Relaxed structures: In3AlAs2Sb2

A uniaxial stress strained In3AlAs2Sb2 along [010]. Positive strain is tensile. Indices refer to the conventional cell of the ordered crystal (Cmm2). On the tetragonal axes of the simpler crystal in which Al and In aren't told apart, [010] is of the type <100>. The atoms and the rest of the lattice relaxed, so that the only stress is the imposed one.

In3AlAs2Sb2 (Cmm2), relaxed in HSE06 (our DFT code):
{"group": "Cmm2", "cell": {"a": 8.775, "b": 8.821, "c": 6.227}, "sites": [["Al", "2b", 0, 0.5, 0.9784], ["As", "4d", 0.2412, 0.5, 0.7593], ["In", "2a", 0, 0, 0.9887], ["In", "4c", 0.25, 0.25, 0.5171], ["Sb", "4e", 0, 0.2609, 0.2401]]}

In3AlAs2Sb2 (Cmm2), relaxed in r2SCAN (our DFT code):
{"group": "Cmm2", "cell": {"a": 8.781, "b": 8.828, "c": 6.23}, "sites": [["Al", "2b", 0, 0.5, 0.9777], ["As", "4d", 0.2409, 0.5, 0.7596], ["In", "2a", 0, 0, 0.9886], ["In", "4c", 0.25, 0.25, 0.5175], ["Sb", "4e", 0, 0.2611, 0.2398]]}

In3AlAs2Sb2 (Cmm2), relaxed in BEEF-vdW (VASP):
{"group": "Cmm2", "cell": {"a": 8.924, "b": 8.998, "c": 6.354}, "sites": [["Al", "2b", 0, 0.5, 0.9779], ["As", "4d", 0.2402, 0.5, 0.7599], ["In", "2a", 0, 0, 0.9896], ["In", "4c", 0.25, 0.25, 0.5176], ["Sb", "4e", 0, 0.2618, 0.2387]]}

In3AlAs2Sb2 (Cmm2), -1% uniaxial strain along [010], relaxed in HSE06 (our DFT code):
{"group": "Cmm2", "cell": {"a": 8.733, "b": 8.777, "c": 6.258}, "sites": [["Al", "2b", 0, 0.5, 0.0219], ["As", "4e", 0, 0.259, 0.24], ["In", "2a", 0, 0, 0.0125], ["In", "4c", 0.25, 0.25, 0.4837], ["Sb", "4d", 0.2391, 0.5, 0.759]]}

In3AlAs2Sb2 (Cmm2), -1% uniaxial strain along [010], relaxed in PBEsol (our DFT code):
{"group": "Cmm2", "cell": {"a": 8.714, "b": 8.751, "c": 6.236}, "sites": [["Al", "2b", 0, 0.5, 0.0237], ["As", "4e", 0, 0.2583, 0.2401], ["In", "2a", 0, 0, 0.0117], ["In", "4c", 0.25, 0.25, 0.4832], ["Sb", "4d", 0.2386, 0.5, 0.759]]}

In3AlAs2Sb2 (Cmm2), -1% uniaxial strain along [010], relaxed in r2SCAN (our DFT code):
{"group": "Cmm2", "cell": {"a": 8.74, "b": 8.783, "c": 6.262}, "sites": [["Al", "2b", 0, 0.5, 0.0226], ["As", "4e", 0, 0.2592, 0.2397], ["In", "2a", 0, 0, 0.0126], ["In", "4c", 0.25, 0.25, 0.4834], ["Sb", "4d", 0.2389, 0.5, 0.7593]]}

In3AlAs2Sb2 (Cmm2), -1% uniaxial strain along [010], relaxed in BEEF-vdW (VASP):
{"group": "Cmm2", "cell": {"a": 8.908, "b": 8.931, "c": 6.383}, "sites": [["Al", "2b", 0, 0.5, 0.0226], ["As", "4e", 0, 0.2599, 0.2393], ["In", "2a", 0, 0, 0.0115], ["In", "4c", 0.25, 0.25, 0.4834], ["Sb", "4d", 0.2382, 0.5, 0.7602]]}

In3AlAs2Sb2 (Cmm2), -0.5% uniaxial strain along [010], relaxed in HSE06 (our DFT code):
{"group": "Cmm2", "cell": {"a": 8.776, "b": 8.777, "c": 6.243}, "sites": [["Al", "2b", 0, 0.5, 0.9782], ["As", "4d", 0.2411, 0.5, 0.7596], ["In", "2a", 0, 0, 0.9881], ["In", "4c", 0.25, 0.25, 0.5167], ["Sb", "4e", 0, 0.2609, 0.2405]]}

In3AlAs2Sb2 (Cmm2), -0.5% uniaxial strain along [010], relaxed in PBEsol (our DFT code):
{"group": "Cmm2", "cell": {"a": 8.741, "b": 8.758, "c": 6.225}, "sites": [["Al", "2b", 0, 0.5, 0.977], ["As", "4d", 0.2416, 0.5, 0.7593], ["In", "2a", 0, 0, 0.9886], ["In", "4c", 0.25, 0.25, 0.5175], ["Sb", "4e", 0, 0.2611, 0.2404]]}

In3AlAs2Sb2 (Cmm2), -0.5% uniaxial strain along [010], relaxed in r2SCAN (our DFT code):
{"group": "Cmm2", "cell": {"a": 8.782, "b": 8.784, "c": 6.245}, "sites": [["Al", "2b", 0, 0.5, 0.9775], ["As", "4d", 0.2409, 0.5, 0.7599], ["In", "2a", 0, 0, 0.988], ["In", "4c", 0.25, 0.25, 0.517], ["Sb", "4e", 0, 0.2611, 0.2403]]}

In3AlAs2Sb2 (Cmm2), -0.5% uniaxial strain along [010], relaxed in BEEF-vdW (VASP):
{"group": "Cmm2", "cell": {"a": 8.926, "b": 8.953, "c": 6.369}, "sites": [["Al", "2b", 0, 0.5, 0.9777], ["As", "4d", 0.2401, 0.5, 0.7603], ["In", "2a", 0, 0, 0.989], ["In", "4c", 0.25, 0.25, 0.5171], ["Sb", "4e", 0, 0.2617, 0.2392]]}

In3AlAs2Sb2 (Cmm2), +0.5% uniaxial strain along [010], relaxed in HSE06 (our DFT code):
{"group": "Cmm2", "cell": {"a": 8.773, "b": 8.865, "c": 6.212}, "sites": [["Al", "2b", 0, 0.5, 0.9785], ["As", "4d", 0.2412, 0.5, 0.7589], ["In", "2a", 0, 0, 0.9893], ["In", "4c", 0.25, 0.25, 0.5176], ["Sb", "4e", 0, 0.2609, 0.2396]]}

In3AlAs2Sb2 (Cmm2), +0.5% uniaxial strain along [010], relaxed in PBEsol (our DFT code):
{"group": "Cmm2", "cell": {"a": 8.732, "b": 8.846, "c": 6.198}, "sites": [["Al", "2b", 0, 0.5, 0.9777], ["As", "4d", 0.2417, 0.5, 0.7584], ["In", "2a", 0, 0, 0.9895], ["In", "4c", 0.25, 0.25, 0.5186], ["Sb", "4e", 0, 0.2609, 0.2393]]}

In3AlAs2Sb2 (Cmm2), +0.5% uniaxial strain along [010], relaxed in r2SCAN (our DFT code):
{"group": "Cmm2", "cell": {"a": 8.78, "b": 8.872, "c": 6.214}, "sites": [["Al", "2b", 0, 0.5, 0.9778], ["As", "4d", 0.241, 0.5, 0.7592], ["In", "2a", 0, 0, 0.9892], ["In", "4c", 0.25, 0.25, 0.5179], ["Sb", "4e", 0, 0.2611, 0.2394]]}

In3AlAs2Sb2 (Cmm2), +0.5% uniaxial strain along [010], relaxed in BEEF-vdW (VASP):
{"group": "Cmm2", "cell": {"a": 8.923, "b": 9.043, "c": 6.338}, "sites": [["Al", "2b", 0, 0.5, 0.978], ["As", "4d", 0.2402, 0.5, 0.7596], ["In", "2a", 0, 0, 0.9902], ["In", "4c", 0.25, 0.25, 0.518], ["Sb", "4e", 0, 0.2618, 0.2383]]}

In3AlAs2Sb2 (Cmm2), +1% uniaxial strain along [010], relaxed in HSE06 (our DFT code):
{"group": "Cmm2", "cell": {"a": 8.772, "b": 8.909, "c": 6.196}, "sites": [["Al", "2b", 0, 0.5, 0.9787], ["As", "4d", 0.2413, 0.5, 0.7586], ["In", "2a", 0, 0, 0.9898], ["In", "4c", 0.25, 0.25, 0.518], ["Sb", "4e", 0, 0.2608, 0.2391]]}

In3AlAs2Sb2 (Cmm2), +1% uniaxial strain along [010], relaxed in PBEsol (our DFT code):
{"group": "Cmm2", "cell": {"a": 8.73, "b": 8.89, "c": 6.182}, "sites": [["Al", "2b", 0, 0.5, 0.978], ["As", "4d", 0.2417, 0.5, 0.7581], ["In", "2a", 0, 0, 0.9901], ["In", "4c", 0.25, 0.25, 0.5191], ["Sb", "4e", 0, 0.2609, 0.2389]]}

In3AlAs2Sb2 (Cmm2), +1% uniaxial strain along [010], relaxed in r2SCAN (our DFT code):
{"group": "Cmm2", "cell": {"a": 8.779, "b": 8.917, "c": 6.198}, "sites": [["Al", "2b", 0, 0.5, 0.978], ["As", "4d", 0.241, 0.5, 0.7589], ["In", "2a", 0, 0, 0.9898], ["In", "4c", 0.25, 0.25, 0.5183], ["Sb", "4e", 0, 0.2611, 0.2389]]}

In3AlAs2Sb2 (Cmm2), +1% uniaxial strain along [010], relaxed in BEEF-vdW (VASP):
{"group": "Cmm2", "cell": {"a": 8.922, "b": 9.088, "c": 6.323}, "sites": [["Al", "2b", 0, 0.5, 0.9782], ["As", "4d", 0.2403, 0.5, 0.7593], ["In", "2a", 0, 0, 0.9908], ["In", "4c", 0.25, 0.25, 0.5184], ["Sb", "4e", 0, 0.2617, 0.2379]]}

In3AlAs2Sb2 (Cmm2), +1% uniaxial strain along [010], other dimensions held, relaxed in HSE06 (our DFT code):
{"group": "Cmm2", "cell": {"a": 8.775, "b": 8.909, "c": 6.227}, "sites": [["Al", "2b", 0, 0.5, 0.9789], ["As", "4d", 0.2413, 0.5, 0.7586], ["In", "2a", 0, 0, 0.9898], ["In", "4c", 0.25, 0.25, 0.5179], ["Sb", "4e", 0, 0.2608, 0.2392]]}

In3AlAs2Sb2 (Cmm2), +1% uniaxial strain along [010], other dimensions held, relaxed in PBEsol (our DFT code):
{"group": "Cmm2", "cell": {"a": 8.735, "b": 8.89, "c": 6.213}, "sites": [["Al", "2b", 0, 0.5, 0.9782], ["As", "4d", 0.2417, 0.5, 0.7581], ["In", "2a", 0, 0, 0.9899], ["In", "4c", 0.25, 0.25, 0.5189], ["Sb", "4e", 0, 0.2608, 0.239]]}

In3AlAs2Sb2 (Cmm2), +1% uniaxial strain along [010], other dimensions held, relaxed in r2SCAN (our DFT code):
{"group": "Cmm2", "cell": {"a": 8.781, "b": 8.917, "c": 6.23}, "sites": [["Al", "2b", 0, 0.5, 0.9782], ["As", "4d", 0.241, 0.5, 0.7588], ["In", "2a", 0, 0, 0.9897], ["In", "4c", 0.25, 0.25, 0.5182], ["Sb", "4e", 0, 0.2611, 0.239]]}

In3AlAs2Sb2 (Cmm2), +1% uniaxial strain along [010], other dimensions held, relaxed in BEEF-vdW (VASP):
{"group": "Cmm2", "cell": {"a": 8.925, "b": 9.088, "c": 6.354}, "sites": [["Al", "2b", 0, 0.5, 0.9783], ["As", "4d", 0.2403, 0.5, 0.7593], ["In", "2a", 0, 0, 0.9908], ["In", "4c", 0.25, 0.25, 0.5182], ["Sb", "4e", 0, 0.2617, 0.2379]]}
